Crystal record: Zr2TiCrN4 (P2/m)

Zr2TiCrN4 was built from Hf2TiCrN4 (P2/m; itself made from TiN by substitution) by replacing Hf by Zr.

We optimised the atoms and lattice with plane-wave PBE, keeping the symmetry. For comparison we relaxed it with the machine-learned potential PET-OMat-S.

Computing times, on virtual CPUs of a shared Intel Xeon (Granite Rapids) server
Method | k-points | One run
PBE | 11×7×4 | 2.5 min on 6 CPUs
HSEsol | 6×4×2 | 3 min on 12 CPUs
PET-OMat-S | n/a | under 1 s on 1 CPU
One run is the wall time to compute the 16-atom cell from scratch, at fixed geometry with those k-points, plus any analysis of its bands, orbitals and charges, which differs between methods.

The density of states is a broadened average over interpolated bands, and can be 20% or more from the value at the Fermi level itself. Bulk Zr2TiCrN4 was computed with one antiparallel order, which can lower its symmetry. At its relaxed geometry under PBE, the parallel order ends about 25 meV per magnetic atom higher, and no other order was tried.

{"space_group": "P2/m (No. 10)", "abc_angstrom": [5.307, 3.142, 5.44], "angles": [90, 110.03, 90], "sites": [["N", "2m", 0.7326, 0, 0.2454], ["N", "2n", 0.2705, 0.5, 0.2584], ["Ti", "1e", 0.5, 0.5, 0], ["Cr", "1g", 0.5, 0, 0.5], ["Zr", "1a", 0, 0, 0], ["Zr", "1f", 0, 0.5, 0.5]]}

At 0 K, PET-OMat-S finds no imaginary vibration in a supercell of 64 atoms.

Property | Method and value
Formation energy (eV/atom) | PBE gives −1.329, PET-OMat-S gives −1.398
Volume per atom (Å³) | PBE gives 10.66, PET-OMat-S gives 10.70
Bulk modulus (GPa) | PET-OMat-S gives 222
Density of states within 0.4 eV of E_F (states/eV per atom) | PBE gives 0.42

It has no band gap in PBE, and the states at the Fermi level are mainly Ti d, Zr d and Cr d.